Crystal record: Ca2Hf2SiCl5 (Immm)

This crystal was derived from Sr2Hf2SiCl5 (C2/m; itself made from La4SiI5 by substitution) by replacing Sr by Ca.

The geometry is from PBEsol (VASP, 450 eV cutoff) under symmetry constraints. Values from the machine-learned potential PET-OMAD-S follow a separate relaxation.

Computing times, on virtual CPUs of a shared server
Method | k-points | One run
PBEsol (VASP) | 8×8×8 | 3.5 min on 4 CPUs
PET-OMAD-S | n/a | under 1 s on 1 CPU
One run is the wall time to compute the 10-atom cell from scratch, at fixed geometry with those k-points, plus any analysis of its bands, orbitals and charges, which differs between methods.

A machine-learned potential finds that this structure, once disturbed, distorts and gains at least 18 meV per atom. The density of states is a broadened average over interpolated bands, and can be 20% or more from the value at the Fermi level itself. In a related crystal, the density of states at E_F still moved on a denser k-mesh.

Formation energy (eV/atom): PBEsol gives −1.567, PET-OMAD-S gives −1.586
Volume per atom (Å³): PBEsol gives 22.20, PET-OMAD-S gives 22.24
Bulk modulus (GPa): PET-OMAD-S gives 43
Density of states at E_F (states/eV per atom): PBEsol gives 0.22
Highest phonon at Γ (cm⁻¹): PET-OMAD-S gives 470

It has no band gap in PBEsol, and the states at the Fermi level are mainly Hf d. Local-orbital vdW-DF2 in the program SIESTA disagrees on the volume per atom, giving 25.20 Å³.

At 0 K, local-orbital vdW-DF2 in the program SIESTA finds it unstable, with imaginary vibration at the zone centre (down to 46i cm⁻¹).

The crystal is orthorhombic (Immm). Its primitive cell in POSCAR format:
Ca2Hf2SiCl5
1.0
0 -3.8347 0
-0.0001 0 7.3629
-7.8643 1.9173 -3.6816
Si Cl Ca Hf
1 5 2 2
Direct
0 0 0
0.6626 0.8919 0.3252
0.3374 0.1081 0.6748
0.6626 0.4333 0.3252
0.3374 0.5667 0.6748
0 0.5 0
0.8247 0.8247 0.6493
0.1753 0.1753 0.3507
0.5 0.7803 0
0.5 0.2197 0